Computed properties of AgPd7Al8 (Cm)

AgPd7Al8 was derived from AuAl (P21/m) by replacing 87.5% of the Au by Pd in an ordered pattern, then replacing Au by Ag.

Method
Structure relaxed by r2SCAN in the program VASP. Also run on that structure: the hybrid HSE06 (VASP). Relaxed separately: the machine-learned potential PET-OMat-S.

Computing times, on virtual CPUs of a shared Intel Xeon server
Method | k-points | One run
r2SCAN (VASP) | 6×6×6 | 8.7 min on 16 CPUs
HSE06 (VASP) | 6×6×6 | 2.9 h on 16 CPUs
PET-OMat-S | n/a | under 1 s on 1 CPU
One run is the wall time to compute the 16-atom cell from scratch, at fixed geometry with those k-points, plus any analysis of its bands, orbitals and charges, which differs between methods. HSE06 (VASP) takes its exact exchange from every second k-point along each axis.

HSE06 tends to make a metal's bands too wide and its moments too large, so a GGA is often nearer to measurement. The density of states is a broadened average over interpolated bands, and can be 20% or more from the value at the Fermi level itself.

Structure
The crystal is monoclinic (Cm). Its primitive cell in extended XYZ format, in Å:
16
Lattice="0 6.1807 0 0.0843 -3.0903 -6.0342 -6.6491 3.0903 -0.0842" pbc="T T T"
Al -2.929 2.372 -4.133
Al -2.929 5.354 -4.133
Al -3.645 0.773 -1.935
Al -3.761 3.863 -1.965
Al -0.296 2.284 -1.155
Al -0.296 5.442 -1.155
Al -6.24 0.773 -5.002
Al -6.153 3.863 -4.969
Pd -5.34 2.281 -3.149
Pd -5.34 5.445 -3.149
Pd -1.255 0.773 -3.021
Pd -1.245 3.863 -2.954
Pd -4.58 2.315 -0.1
Pd -4.58 5.41 -0.1
Pd -1.946 3.863 -6.013
Ag -1.984 0.773 -6.015

Properties
Formation energy (eV/atom): r2SCAN gives −0.651, PET-OMat-S gives −0.652
Volume per atom (Å³): r2SCAN gives 15.50, PET-OMat-S gives 15.87
Bulk modulus (GPa): PET-OMat-S gives 113
Density of states within 0.4 eV of E_F (states/eV per atom): r2SCAN gives 0.35, HSE06 gives 0.29

It has no band gap in r2SCAN, and the states at the Fermi level are mainly Pd d and Pd p. It has none in HSE06 either. The force field EAM has no result, as it relaxes the crystal to another structure.

Stability
At 0 K, PET-OMat-S finds no imaginary vibration in a supercell of 64 atoms.